Relaxed structures: Bi2Te3

In Bi2Te3, every Bi atom was replaced by Ga, In or Sb. Each began in the structure of Bi2Te3, and the atoms and the lattice relaxed within its symmetry.

Ga2Te3 (R-3m), relaxed in PBE+D3(BJ) (Quantum ESPRESSO):
{"group": "R-3m", "cell": {"a": 4.072, "c": 26.848}, "sites": [["Ga", "6c", 0, 0, 0.3999], ["Te", "3a", 0, 0, 0], ["Te", "6c", 0, 0, 0.2135]]}

In2Te3 (R-3m), relaxed in PBE+D3(BJ) (Quantum ESPRESSO):
{"group": "R-3m", "cell": {"a": 4.286, "c": 28.107}, "sites": [["In", "6c", 0, 0, 0.4012], ["Te", "3a", 0, 0, 0], ["Te", "6c", 0, 0, 0.2112]]}

Sb2Te3 (R-3m), relaxed in PBE+D3(BJ) (Quantum ESPRESSO):
{"group": "R-3m", "cell": {"a": 4.277, "c": 29.672}, "sites": [["Sb", "6c", 0, 0, 0.3993], ["Te", "3a", 0, 0, 0], ["Te", "6c", 0, 0, 0.2095]]}
